Tetragonal Sr3Ga from first principles

This crystal was modelled from Sr3Al (P4/mmm) by replacing Al by Ga.

How was it computed?
The geometry is from r2SCAN (our DFT code, 500 eV cutoff) under symmetry constraints. Values from the hybrid HSE06 (our DFT code), PBEsol (our DFT code) and the machine-learned potential PET-OMat-S follow a separate relaxation.

Computing times, on virtual CPUs of a shared AMD EPYC server
Method | k-points | One run
r2SCAN (our DFT code) | 9×9×4 | 25 s on 1 CPU
PBEsol (our DFT code) | 9×9×4 | 16 s on 1 CPU
r2SCAN+D3(BJ) (GPAW) | 9×9×4 | not given
TM (VASP) | 9×9×4 | not given
HSE12s (our DFT code) | 7×7×3 | 30 s on 2 CPUs
HSE06 (our DFT code) | 7×7×3 | 26 s on 2 CPUs
PET-OMat-S | n/a | under 1 s on 1 CPU
One run is the wall time to compute the 4-atom cell from scratch, at fixed geometry with those k-points, plus any analysis of its bands, orbitals and charges, which differs between methods.

The Fermi velocity is from interpolated bands, which at times puts it 10 to 20% too low. HSE06 tends to make a metal's bands too wide and its moments too large, so a GGA is often nearer to measurement. The density of states is a broadened average over interpolated bands, and can be 20% or more from the value at the Fermi level itself.

Where are the atoms?
The crystal is tetragonal, P4/mmm (No. 123), with a = 4.014 Å, c = 10.388 Å. Its sites are Ga 1b (0, 0, 1/2); Sr 1a (0, 0, 0), 2h (1/2, 1/2, 0.3253).

What does the calculation predict?
Property | r2SCAN | HSE06 | PBEsol | PET-OMat-S
Formation energy (eV/atom) | −0.211 | −0.182 | −0.188 | −0.180
Volume per atom (Å³) | 41.84 | 42.41 | 39.37 | 41.98
Bulk modulus (GPa) | 19 | 17 | 19 | 17
Density of states at E_F (states/eV per atom) | 0.86 | 0.60 | 0.95 | n/a
Shear modulus (GPa) | 12 | 12 | 12 | 10
Debye temperature from elasticity (K) | 183 | 179 | 181 | 166
Highest phonon at Γ (cm⁻¹) | n/a | 108 | 118 | 102
Mean Fermi velocity (10⁵ m/s) | 3.7 | 4.1 | 3.1 | n/a

It has no band gap in r2SCAN, and the states at the Fermi level are mainly Ga p, Sr d and Sr s. It has none in HSE12s or HSE06 either. With 12×12×5 k-points in place of 9×9×4, r2SCAN gives a mean Fermi velocity of 4.0 × 10⁵ m/s.

What is known of its stability?
At 0 K, PBEsol finds no imaginary vibration at the zone centre.